Orthorhombic InNi4 from first principles

InNi4 was modelled from PtNi4 (Immm; itself made from Ni by substitution) by replacing Pt by In.

Method
Structure relaxed by r2SCAN in the program VASP. Also run on that structure: BEEF-vdW (VASP). Relaxed separately: PBEsol (VASP) and the machine-learned potential MACE-MPA-0.

Computing times, on virtual CPUs of a shared Intel Xeon server
Method | k-points | One run
r2SCAN (VASP) | 13×13×13 | not given
PBEsol (VASP) | 13×13×13 | not given
BEEF-vdW (VASP) | 13×13×13 | not given
MACE-MPA-0 | n/a | under 1 s on 1 CPU
PBEsol+DMFT (w2dynamics) | 12×12×12 | 18 min on 8 CPUs
One run is the wall time to compute the 5-atom cell from scratch, at fixed geometry with those k-points, plus any analysis of its bands, orbitals and charges, which differs between methods. DMFT's k-points and times are for primitive cells, which can have fewer atoms, and one run covers its bands and all the iterations of its loop.

r2SCAN tends to overstate a metal's moments. BEEF-vdW is a GGA with nonlocal correlation for dispersion forces, fitted with surface chemistry in mind. The density of states is a broadened average over interpolated bands, and can be 20% or more from the value at the Fermi level itself. Bulk InNi4 was computed with parallel spins. At its relaxed geometry under PBEsol, the lower of two antiparallel starts ends within 15 meV per magnetic atom, so the true order is left open. That test may not hold for r2SCAN, which finds much larger moments.

Properties
Formation energy (eV/atom): r2SCAN gives 0.034, PBEsol gives 0.015, MACE-MPA-0 gives 0.033
Spin moment per atom (μB): r2SCAN gives 0.37, PBEsol gives 0.23, BEEF-vdW gives 0.27
Volume per atom (Å³): r2SCAN gives 12.37, PBEsol gives 12.15, MACE-MPA-0 gives 12.74
Bulk modulus (GPa): MACE-MPA-0 gives 153
Density of states at E_F (states/eV per atom): r2SCAN gives 0.81, PBEsol gives 1.21, BEEF-vdW gives 1.06

It has no band gap in r2SCAN, and the states at the Fermi level are mainly Ni d. Dynamical mean-field theory (PBEsol+DMFT in w2dynamics; U = 8.5 eV and J = 0.93 eV on Ni d) describes the paramagnet at 600 K. Such results depend on U and J. The paramagnet is a Fermi liquid. It has a mass enhancement of 2.3 and no large unscreened d moment.

Stability
At 0 K, MACE-MPA-0 finds no imaginary vibration in a supercell of 80 atoms. In r2SCAN it is unstable against its elements.

Structure
The crystal is orthorhombic (Immm). Its primitive cell in extended XYZ format, in Å:
5
Lattice="-2.8368 0 0 0 3.2049 0 1.4184 -1.6024 -6.8057" pbc="T T T"
Ni 0 0 -5.229
Ni -1.418 1.602 -3.986
Ni 0 0 -2.819
Ni -1.418 1.602 -1.577
In 0 0 0